Crystal record: Cs2N3Br (P4/mbm)

The starting structure is a calculated one from the Materials Cloud three-dimensional crystals database, as copied in the data set Massive Atomic Diversity.

How was it computed?
HSE06: hybrid DFT (our DFT code), gave the structure
r2SCAN: meta-GGA DFT (our DFT code), relaxed for itself
MACE-MPA-0: machine-learned potential, relaxed for itself

Computing times, on virtual CPUs of a shared AMD EPYC server
Method | k-points | One run
HSE06 (our DFT code) | 4×4×3 | 48 s on 2 CPUs
HSE06 (VASP) | 3×3×2 | not given
r2SCAN (our DFT code) | 4×4×3 | 36 s on 1 CPU
LAK (VASP) | 4×4×3 | not given
TASK (VASP) | 4×4×3 | not given
HSEsol (VASP) | 3×3×2 | not given
MACE-MPA-0 | n/a | under 1 s on 1 CPU
One run is the wall time to compute the 12-atom cell from scratch, at fixed geometry with those k-points, plus any analysis of its bands, orbitals and charges, which differs between methods. Semilocal runs correct the energies, forces and stresses of HSE06 (VASP) and HSEsol (VASP) for a coarse k-mesh, and a single run's time leaves them out.

The formation energy's elemental references include the Br2 molecule.

What does the calculation predict?
Property | HSE06 | r2SCAN | MACE-MPA-0
Band gap (eV) | 5.16 | 4.56 | n/a
Formation energy (eV/atom) | −0.688 | −0.843 | −0.777
Volume per atom (Å³) | 28.77 | 27.85 | 30.73
Bulk modulus (GPa) | n/a | n/a | 13
Harmonic-mean electron mass (m_e) | n/a | 0.706 | n/a
Shear modulus (GPa) | n/a | n/a | 6

In HSE06 the gap is direct; the valence edge is mainly N p; the conduction edge is mainly Cs s, Br s and N s. TASK in the program VASP disagrees on the harmonic-mean electron mass, giving 1.062 m_e.

What is known of its stability?
At 0 K, PBEsol in our DFT code finds no imaginary vibration at the zone centre, though MACE-MPA-0 finds it unstable, with imaginary vibration at the zone centre (down to 36i cm⁻¹).

Where are the atoms?
{"space_group": "P4/mbm (No. 127)", "abc_angstrom": [6.421, 6.421, 8.373], "angles": [90, 90, 90], "sites": [["N", "2c", 0, 0.5, 0.5], ["N", "4h", 0.3712, 0.1288, 0.5], ["Br", "2d", 0, 0.5, 0], ["Cs", "4e", 0, 0, 0.249]]}